Relaxed structures: Al3PAsSb

One point defect at a time was put into Al3PAsSb: P vacancy (site 2 of 2); As vacancy (site 1 of 2); As vacancy (site 2 of 2). The perfect cell has 48 atoms. Its lattice was held, and the atoms relaxed.

Al3PAsSb (P3m1), relaxed in r2SCAN (our DFT code):
{"group": "P3m1", "cell": {"a": 4.081, "c": 20.069}, "sites": [["Al", "1a", 0, 0, 0.327], ["Al", "1a", 0, 0, 0.8269], ["Al", "1b", "1/3", "2/3", 0.1734], ["Al", "1b", "1/3", "2/3", 0.6738], ["Al", "1c", "2/3", "1/3", 0.0116], ["Al", "1c", "2/3", "1/3", 0.4891], ["As", "1a", 0, 0, 0.4497], ["As", "1c", "2/3", "1/3", 0.134], ["P", "1b", "1/3", "2/3", 0.2919], ["P", "1b", "1/3", "2/3", 0.7921], ["Sb", "1a", 0, 0, 0.9593], ["Sb", "1c", "2/3", "1/3", 0.6213]]}

Al3PAsSb (P3m1), relaxed in PBEsol (our DFT code):
{"group": "P3m1", "cell": {"a": 4.072, "c": 20.028}, "sites": [["Al", "1a", 0, 0, 0.1733], ["Al", "1a", 0, 0, 0.6732], ["Al", "1b", "1/3", "2/3", 0.326], ["Al", "1b", "1/3", "2/3", 0.8265], ["Al", "1c", "2/3", "1/3", 0.5109], ["Al", "1c", "2/3", "1/3", 0.9884], ["As", "1a", 0, 0, 0.5503], ["As", "1c", "2/3", "1/3", 0.8659], ["P", "1b", "1/3", "2/3", 0.2077], ["P", "1b", "1/3", "2/3", 0.7079], ["Sb", "1a", 0, 0, 0.041], ["Sb", "1c", "2/3", "1/3", 0.3788]]}

Al3PAsSb (P3m1), relaxed in BEEF-vdW (VASP):
{"group": "P3m1", "cell": {"a": 4.118, "c": 20.27}, "sites": [["Al", "1a", 0, 0, 0.3266], ["Al", "1a", 0, 0, 0.8265], ["Al", "1b", "1/3", "2/3", 0.1739], ["Al", "1b", "1/3", "2/3", 0.6742], ["Al", "1c", "2/3", "1/3", 0.0116], ["Al", "1c", "2/3", "1/3", 0.4891], ["As", "1a", 0, 0, 0.4494], ["As", "1c", "2/3", "1/3", 0.1341], ["P", "1b", "1/3", "2/3", 0.2918], ["P", "1b", "1/3", "2/3", 0.792], ["Sb", "1a", 0, 0, 0.9591], ["Sb", "1c", "2/3", "1/3", 0.6216]]}

Al3PAsSb (P3m1), relaxed in LDA (CP2K):
{"group": "P3m1", "cell": {"a": 4.042, "c": 19.86}, "sites": [["Al", "1a", 0, 0, 0.011], ["Al", "1a", 0, 0, 0.4895], ["Al", "1b", "1/3", "2/3", 0.3271], ["Al", "1b", "1/3", "2/3", 0.8269], ["Al", "1c", "2/3", "1/3", 0.1732], ["Al", "1c", "2/3", "1/3", 0.6736], ["As", "1a", 0, 0, 0.1337], ["As", "1b", "1/3", "2/3", 0.45], ["P", "1c", "2/3", "1/3", 0.2919], ["P", "1c", "2/3", "1/3", 0.7921], ["Sb", "1a", 0, 0, 0.6217], ["Sb", "1b", "1/3", "2/3", 0.9592]]}

A neutral P vacancy (site 2 of 2) in Al3PAsSb (P3m1), 48-atom cell, relaxed in r2SCAN (our DFT code):
{"group": "P3m1", "cell": {"a": 8.161, "c": 20.069}, "sites": [["Al", "1a", 0, 0, 0.3272], ["Al", "1a", 0, 0, 0.7952], ["Al", "1b", "1/3", "2/3", 0.17], ["Al", "1b", "1/3", "2/3", 0.6744], ["Al", "1c", "2/3", "1/3", 0.517], ["Al", "1c", "2/3", "1/3", 0.987], ["Al", "3d", 0.0039, 0.5019, 0.8279], ["Al", "3d", 0.1635, 0.3269, 0.9826], ["Al", "3d", 0.1662, 0.3323, 0.514], ["Al", "3d", 0.333, 0.1665, 0.1731], ["Al", "3d", 0.3365, 0.1682, 0.6804], ["Al", "3d", 0.5002, 0.0003, 0.3271], ["As", "1b", "1/3", "2/3", 0.5518], ["As", "1c", "2/3", "1/3", 0.8654], ["As", "3d", 0.16, 0.3199, 0.86], ["As", "3d", 0.3296, 0.1648, 0.556], ["P", "1a", 0, 0, 0.2087], ["P", "3d", 0.0009, 0.5004, 0.2079], ["P", "3d", 0.0018, 0.5009, 0.7101], ["Sb", "1b", "1/3", "2/3", 0.0343], ["Sb", "1c", "2/3", "1/3", 0.3817], ["Sb", "3d", 0.1666, 0.3331, 0.3806], ["Sb", "3d", 0.3321, 0.166, 0.0402]]}

A neutral P vacancy (site 2 of 2) in Al3PAsSb (P3m1), 48-atom cell, relaxed in PBEsol (our DFT code):
{"group": "P3m1", "cell": {"a": 8.144, "c": 20.028}, "sites": [["Al", "1a", 0, 0, 0.3267], ["Al", "1a", 0, 0, 0.7855], ["Al", "1b", "1/3", "2/3", 0.1688], ["Al", "1b", "1/3", "2/3", 0.6764], ["Al", "1c", "2/3", "1/3", 0.5208], ["Al", "1c", "2/3", "1/3", 0.9855], ["Al", "3d", 0.006, 0.503, 0.8276], ["Al", "3d", 0.1627, 0.3254, 0.9799], ["Al", "3d", 0.1658, 0.3315, 0.5161], ["Al", "3d", 0.3265, 0.1632, 0.6843], ["Al", "3d", 0.3331, 0.1665, 0.1728], ["Al", "3d", 0.5006, 0.0012, 0.3265], ["As", "1b", "1/3", "2/3", 0.5528], ["As", "1c", "2/3", "1/3", 0.8641], ["As", "3d", 0.1571, 0.3142, 0.8576], ["As", "3d", 0.3288, 0.1644, 0.5585], ["P", "1a", 0, 0, 0.2082], ["P", "3d", 0.0012, 0.5006, 0.2073], ["P", "3d", 0.0012, 0.5006, 0.7099], ["Sb", "1b", "1/3", "2/3", 0.0326], ["Sb", "1c", "2/3", "1/3", 0.3838], ["Sb", "3d", 0.1667, 0.3333, 0.3819], ["Sb", "3d", 0.3316, 0.1658, 0.04]]}

A neutral P vacancy (site 2 of 2) in Al3PAsSb (P3m1), 48-atom cell, relaxed in BEEF-vdW (VASP):
{"group": "P3m1", "cell": {"a": 8.237, "c": 20.27}, "sites": [["Al", "1a", 0, 0, 0.3262], ["Al", "1a", 0, 0, 0.7856], ["Al", "1b", "1/3", "2/3", 0.1697], ["Al", "1b", "1/3", "2/3", 0.6762], ["Al", "1c", "2/3", "1/3", 0.5198], ["Al", "1c", "2/3", "1/3", 0.9858], ["Al", "3d", 0.0057, 0.5029, 0.8274], ["Al", "3d", 0.1631, 0.3262, 0.9806], ["Al", "3d", 0.1658, 0.3316, 0.5157], ["Al", "3d", 0.3303, 0.1652, 0.684], ["Al", "3d", 0.333, 0.1665, 0.173], ["Al", "3d", 0.5004, 0.0009, 0.3261], ["As", "1b", "1/3", "2/3", 0.5528], ["As", "1c", "2/3", "1/3", 0.8645], ["As", "3d", 0.1581, 0.3162, 0.8583], ["As", "3d", 0.3292, 0.1646, 0.5581], ["P", "1a", 0, 0, 0.2084], ["P", "3d", 0.0008, 0.5004, 0.2077], ["P", "3d", 0.0017, 0.5008, 0.7103], ["Sb", "1b", "1/3", "2/3", 0.0335], ["Sb", "1c", "2/3", "1/3", 0.3828], ["Sb", "3d", 0.1666, 0.3332, 0.3812], ["Sb", "3d", 0.3318, 0.1659, 0.0399]]}

A neutral P vacancy (site 2 of 2) in Al3PAsSb (P3m1), 48-atom cell, relaxed in LDA (CP2K):
{"group": "P3m1", "cell": {"a": 8.084, "c": 19.86}, "sites": [["Al", "1a", 0, 0, 0.3271], ["Al", "1a", 0, 0, 0.7858], ["Al", "1b", "1/3", "2/3", 0.1687], ["Al", "1b", "1/3", "2/3", 0.676], ["Al", "1c", "2/3", "1/3", 0.52], ["Al", "1c", "2/3", "1/3", 0.9861], ["Al", "3d", 0.0061, 0.5031, 0.828], ["Al", "3d", 0.1628, 0.3256, 0.9806], ["Al", "3d", 0.1658, 0.3316, 0.5155], ["Al", "3d", 0.3274, 0.1637, 0.6838], ["Al", "3d", 0.333, 0.1665, 0.1726], ["Al", "3d", 0.5005, 0.001, 0.3269], ["As", "1b", "1/3", "2/3", 0.5524], ["As", "1c", "2/3", "1/3", 0.8646], ["As", "3d", 0.1572, 0.3145, 0.8582], ["As", "3d", 0.3289, 0.1644, 0.5579], ["P", "1a", 0, 0, 0.2084], ["P", "3d", 0.0011, 0.5005, 0.2076], ["P", "3d", 0.0013, 0.5006, 0.7102], ["Sb", "1b", "1/3", "2/3", 0.0326], ["Sb", "1c", "2/3", "1/3", 0.3831], ["Sb", "3d", 0.1666, 0.3332, 0.3814], ["Sb", "3d", 0.3318, 0.1659, 0.0398]]}

A neutral As vacancy (site 1 of 2) in Al3PAsSb (P3m1), 48-atom cell, relaxed in r2SCAN (our DFT code):
{"group": "P3m1", "cell": {"a": 8.161, "c": 20.069}, "sites": [["Al", "1a", 0, 0, 0.1733], ["Al", "1a", 0, 0, 0.6567], ["Al", "1b", "1/3", "2/3", 0.5112], ["Al", "1b", "1/3", "2/3", 0.9859], ["Al", "1c", "2/3", "1/3", 0.331], ["Al", "1c", "2/3", "1/3", 0.8257], ["Al", "3d", 0.0014, 0.5007, 0.6729], ["Al", "3d", 0.1647, 0.3293, 0.8235], ["Al", "3d", 0.1659, 0.3319, 0.3276], ["Al", "3d", 0.3257, 0.1628, 0.5166], ["Al", "3d", 0.3332, 0.1666, 0.9879], ["Al", "3d", 0.5002, 0.0003, 0.1739], ["As", "1b", "1/3", "2/3", 0.8618], ["As", "3d", 0.001, 0.5005, 0.551], ["As", "3d", 0.3331, 0.1665, 0.8652], ["P", "1c", "2/3", "1/3", 0.2108], ["P", "1c", "2/3", "1/3", 0.7075], ["P", "3d", 0.1639, 0.3277, 0.7041], ["P", "3d", 0.1663, 0.3327, 0.209], ["Sb", "1a", 0, 0, 0.0407], ["Sb", "1b", "1/3", "2/3", 0.3789], ["Sb", "3d", 0.001, 0.5005, 0.0405], ["Sb", "3d", 0.3296, 0.1648, 0.3832]]}

A neutral As vacancy (site 1 of 2) in Al3PAsSb (P3m1), 48-atom cell, relaxed in PBEsol (our DFT code):
{"group": "P3m1", "cell": {"a": 8.144, "c": 20.028}, "sites": [["Al", "1a", 0, 0, 0.1743], ["Al", "1a", 0, 0, 0.6445], ["Al", "1b", "1/3", "2/3", 0.5151], ["Al", "1b", "1/3", "2/3", 0.9823], ["Al", "1c", "2/3", "1/3", 0.334], ["Al", "1c", "2/3", "1/3", 0.8233], ["Al", "3d", 0.0035, 0.5018, 0.6718], ["Al", "3d", 0.1638, 0.3276, 0.8197], ["Al", "3d", 0.1647, 0.3293, 0.3286], ["Al", "3d", 0.3036, 0.1518, 0.5251], ["Al", "3d", 0.3334, 0.1667, 0.9858], ["Al", "3d", 0.5004, 0.0008, 0.1752], ["As", "1b", "1/3", "2/3", 0.8582], ["As", "3d", 0.3329, 0.1665, 0.8635], ["As", "3d", 0.5011, 0.0022, 0.5499], ["P", "1c", "2/3", "1/3", 0.2126], ["P", "1c", "2/3", "1/3", 0.7056], ["P", "3d", 0.1618, 0.3236, 0.7009], ["P", "3d", 0.1662, 0.3324, 0.2095], ["Sb", "1a", 0, 0, 0.0411], ["Sb", "1b", "1/3", "2/3", 0.381], ["Sb", "3d", 0.0019, 0.501, 0.0408], ["Sb", "3d", 0.3283, 0.1641, 0.3884]]}

A neutral As vacancy (site 1 of 2) in Al3PAsSb (P3m1), 48-atom cell, relaxed in BEEF-vdW (VASP):
{"group": "P3m1", "cell": {"a": 8.237, "c": 20.27}, "sites": [["Al", "1a", 0, 0, 0.1743], ["Al", "1a", 0, 0, 0.6478], ["Al", "1b", "1/3", "2/3", 0.5146], ["Al", "1b", "1/3", "2/3", 0.9831], ["Al", "1c", "2/3", "1/3", 0.3321], ["Al", "1c", "2/3", "1/3", 0.8233], ["Al", "3d", 0.0034, 0.5017, 0.6724], ["Al", "3d", 0.1641, 0.3283, 0.8204], ["Al", "3d", 0.1649, 0.3299, 0.3277], ["Al", "3d", 0.3079, 0.1539, 0.5238], ["Al", "3d", 0.3333, 0.1666, 0.986], ["Al", "3d", 0.5003, 0.0006, 0.175], ["As", "1b", "1/3", "2/3", 0.8594], ["As", "3d", 0.333, 0.1665, 0.8637], ["As", "3d", 0.5005, 0.001, 0.5506], ["P", "1c", "2/3", "1/3", 0.2117], ["P", "1c", "2/3", "1/3", 0.7063], ["P", "3d", 0.163, 0.326, 0.7023], ["P", "3d", 0.1663, 0.3325, 0.2094], ["Sb", "1a", 0, 0, 0.0409], ["Sb", "1b", "1/3", "2/3", 0.3803], ["Sb", "3d", 0.0016, 0.5008, 0.0406], ["Sb", "3d", 0.3291, 0.1645, 0.3867]]}

A neutral As vacancy (site 1 of 2) in Al3PAsSb (P3m1), 48-atom cell, relaxed in LDA (CP2K):
{"group": "P3m1", "cell": {"a": 8.084, "c": 19.86}, "sites": [["Al", "1a", 0, 0, 0.1741], ["Al", "1a", 0, 0, 0.6444], ["Al", "1b", "1/3", "2/3", 0.5148], ["Al", "1b", "1/3", "2/3", 0.983], ["Al", "1c", "2/3", "1/3", 0.334], ["Al", "1c", "2/3", "1/3", 0.8237], ["Al", "3d", 0.0036, 0.5018, 0.6717], ["Al", "3d", 0.1638, 0.3276, 0.8202], ["Al", "3d", 0.1648, 0.3297, 0.3289], ["Al", "3d", 0.3055, 0.1528, 0.5242], ["Al", "3d", 0.3333, 0.1666, 0.9864], ["Al", "3d", 0.5004, 0.0007, 0.1748], ["As", "1b", "1/3", "2/3", 0.8588], ["As", "3d", 0.3329, 0.1665, 0.8639], ["As", "3d", 0.5009, 0.0019, 0.5498], ["P", "1c", "2/3", "1/3", 0.2125], ["P", "1c", "2/3", "1/3", 0.7059], ["P", "3d", 0.1619, 0.3239, 0.7012], ["P", "3d", 0.1662, 0.3325, 0.2097], ["Sb", "1a", 0, 0, 0.041], ["Sb", "1b", "1/3", "2/3", 0.3807], ["Sb", "3d", 0.0018, 0.5009, 0.0406], ["Sb", "3d", 0.3285, 0.1643, 0.3876]]}

A neutral As vacancy (site 2 of 2) in Al3PAsSb (P3m1), 48-atom cell, relaxed in r2SCAN (our DFT code):
{"group": "P3m1", "cell": {"a": 8.161, "c": 20.069}, "sites": [["Al", "1a", 0, 0, 0.5138], ["Al", "1a", 0, 0, 0.9321], ["Al", "1b", "1/3", "2/3", 0.3204], ["Al", "1b", "1/3", "2/3", 0.8297], ["Al", "1c", "2/3", "1/3", 0.1715], ["Al", "1c", "2/3", "1/3", 0.682], ["Al", "3d", 0.0078, 0.5039, 0.9904], ["Al", "3d", 0.1635, 0.3271, 0.1664], ["Al", "3d", 0.1659, 0.3319, 0.6778], ["Al", "3d", 0.3229, 0.1615, 0.8373], ["Al", "3d", 0.3325, 0.1663, 0.3246], ["Al", "3d", 0.5002, 0.0004, 0.5138], ["As", "1c", "2/3", "1/3", 0.5556], ["As", "3d", 0.0015, 0.5008, 0.8691], ["As", "3d", 0.1664, 0.3329, 0.5536], ["P", "1b", "1/3", "2/3", 0.1999], ["P", "1b", "1/3", "2/3", 0.711], ["P", "3d", 0.3282, 0.1641, 0.7162], ["P", "3d", 0.3324, 0.1662, 0.2062], ["Sb", "1a", 0, 0, 0.3802], ["Sb", "1c", "2/3", "1/3", 0.04], ["Sb", "3d", 0.0021, 0.501, 0.3789], ["Sb", "3d", 0.1496, 0.2992, 0.0315]]}

A neutral As vacancy (site 2 of 2) in Al3PAsSb (P3m1), 48-atom cell, relaxed in PBEsol (our DFT code):
{"group": "P3m1", "cell": {"a": 8.144, "c": 20.028}, "sites": [["Al", "1a", 0, 0, 0.5139], ["Al", "1a", 0, 0, 0.9296], ["Al", "1b", "1/3", "2/3", 0.3194], ["Al", "1b", "1/3", "2/3", 0.8301], ["Al", "1c", "2/3", "1/3", 0.1712], ["Al", "1c", "2/3", "1/3", 0.6831], ["Al", "3d", 0.0099, 0.505, 0.9909], ["Al", "3d", 0.1633, 0.3265, 0.166], ["Al", "3d", 0.1659, 0.3319, 0.6783], ["Al", "3d", 0.3193, 0.1596, 0.8379], ["Al", "3d", 0.3325, 0.1663, 0.3243], ["Al", "3d", 0.5003, 0.0006, 0.5139], ["As", "1c", "2/3", "1/3", 0.5563], ["As", "3d", 0.0009, 0.5004, 0.8693], ["As", "3d", 0.1665, 0.333, 0.5539], ["P", "1b", "1/3", "2/3", 0.1986], ["P", "1b", "1/3", "2/3", 0.7111], ["P", "3d", 0.328, 0.164, 0.7167], ["P", "3d", 0.3324, 0.1662, 0.2058], ["Sb", "1a", 0, 0, 0.3804], ["Sb", "1c", "2/3", "1/3", 0.0396], ["Sb", "3d", 0.0026, 0.5013, 0.3789], ["Sb", "3d", 0.1468, 0.2935, 0.0311]]}

A neutral As vacancy (site 2 of 2) in Al3PAsSb (P3m1), 48-atom cell, relaxed in BEEF-vdW (VASP):
{"group": "P3m1", "cell": {"a": 8.237, "c": 20.27}, "sites": [["Al", "1a", 0, 0, 0.5139], ["Al", "1a", 0, 0, 0.9258], ["Al", "1b", "1/3", "2/3", 0.3197], ["Al", "1b", "1/3", "2/3", 0.8297], ["Al", "1c", "2/3", "1/3", 0.1716], ["Al", "1c", "2/3", "1/3", 0.6825], ["Al", "3d", 0.0091, 0.5045, 0.9912], ["Al", "3d", 0.1634, 0.3268, 0.1666], ["Al", "3d", 0.1659, 0.3319, 0.6786], ["Al", "3d", 0.3227, 0.1613, 0.8372], ["Al", "3d", 0.3325, 0.1662, 0.3241], ["Al", "3d", 0.5001, 0.0003, 0.5139], ["As", "1c", "2/3", "1/3", 0.5559], ["As", "3d", 0.0015, 0.5007, 0.8696], ["As", "3d", 0.1664, 0.3329, 0.5542], ["P", "1b", "1/3", "2/3", 0.1997], ["P", "1b", "1/3", "2/3", 0.7115], ["P", "3d", 0.3283, 0.1642, 0.7165], ["P", "3d", 0.3325, 0.1662, 0.2063], ["Sb", "1a", 0, 0, 0.3801], ["Sb", "1c", "2/3", "1/3", 0.0399], ["Sb", "3d", 0.0022, 0.5011, 0.3787], ["Sb", "3d", 0.1476, 0.2952, 0.0312]]}

A neutral As vacancy (site 2 of 2) in Al3PAsSb (P3m1), 48-atom cell, relaxed in LDA (CP2K):
{"group": "P3m1", "cell": {"a": 8.084, "c": 19.86}, "sites": [["Al", "1a", 0, 0, 0.1711], ["Al", "1a", 0, 0, 0.6827], ["Al", "1b", "1/3", "2/3", 0.5135], ["Al", "1b", "1/3", "2/3", 0.9303], ["Al", "1c", "2/3", "1/3", 0.3201], ["Al", "1c", "2/3", "1/3", 0.8302], ["Al", "3d", 0.0015, 0.5007, 0.6779], ["Al", "3d", 0.0067, 0.5034, 0.166], ["Al", "3d", 0.1671, 0.3342, 0.3247], ["Al", "3d", 0.1733, 0.3466, 0.8381], ["Al", "3d", 0.3328, 0.1664, 0.5135], ["Al", "3d", 0.3425, 0.1713, 0.9913], ["As", "1a", 0, 0, 0.5557], ["As", "3d", 0.0004, 0.5002, 0.5534], ["As", "3d", 0.3344, 0.1672, 0.8696], ["P", "1c", "2/3", "1/3", 0.1991], ["P", "1c", "2/3", "1/3", 0.7112], ["P", "3d", 0.1671, 0.3343, 0.206], ["P", "3d", 0.1693, 0.3387, 0.7167], ["Sb", "1a", 0, 0, 0.0396], ["Sb", "1b", "1/3", "2/3", 0.38], ["Sb", "3d", 0.0375, 0.5187, 0.0312], ["Sb", "3d", 0.3356, 0.1678, 0.3785]]}
